Relaxed structures: FeBr3

Hydrostatic pressure was applied to FeBr3. The atoms and the lattice relaxed at each pressure.

FeBr3 (R-3), spin-polarized, relaxed in r2SCAN+rVV10:
{"group": "R-3", "cell": {"a": 6.415, "c": 18.246}, "sites": [["Br", "18f", 0.0011, 0.6477, 0.4203], ["Fe", "6c", 0, 0, 0.1661]]}

FeBr3 (R-3), at 0.5 GPa, spin-polarized, relaxed in r2SCAN+rVV10:
{"group": "R-3", "cell": {"a": 6.375, "c": 17.988}, "sites": [["Br", "18f", 0.0012, 0.6504, 0.4193], ["Fe", "6c", 0, 0, 0.166]]}

FeBr3 (R-3), at 0.5 GPa, spin-polarized, relaxed in rVV10:
{"group": "R-3", "cell": {"a": 6.434, "c": 17.679}, "sites": [["Br", "18f", 0.0058, 0.6562, 0.4174], ["Fe", "6c", 0, 0, 0.1566]]}

FeBr3 (R-3), at 1 GPa, spin-polarized, relaxed in r2SCAN+rVV10:
{"group": "R-3", "cell": {"a": 6.341, "c": 17.794}, "sites": [["Br", "18f", 0.0013, 0.3486, 0.4185], ["Fe", "6c", 0, 0, 0.166]]}

FeBr3 (R-3), at 1 GPa, spin-polarized, relaxed in rVV10:
{"group": "R-3", "cell": {"a": 6.397, "c": 17.52}, "sites": [["Br", "18f", 0.0056, 0.3471, 0.4169], ["Fe", "6c", 0, 0, 0.1574]]}

FeBr3 (R-3), at 2 GPa, spin-polarized, relaxed in r2SCAN+rVV10:
{"group": "R-3", "cell": {"a": 6.281, "c": 17.504}, "sites": [["Br", "18f", 0.0014, 0.3448, 0.4174], ["Fe", "6c", 0, 0, 0.1659]]}

FeBr3 (R-3), at 2 GPa, spin-polarized, relaxed in rVV10:
{"group": "R-3", "cell": {"a": 6.329, "c": 17.265}, "sites": [["Br", "18f", 0.0016, 0.3413, 0.4159], ["Fe", "6c", 0, 0, 0.166]]}
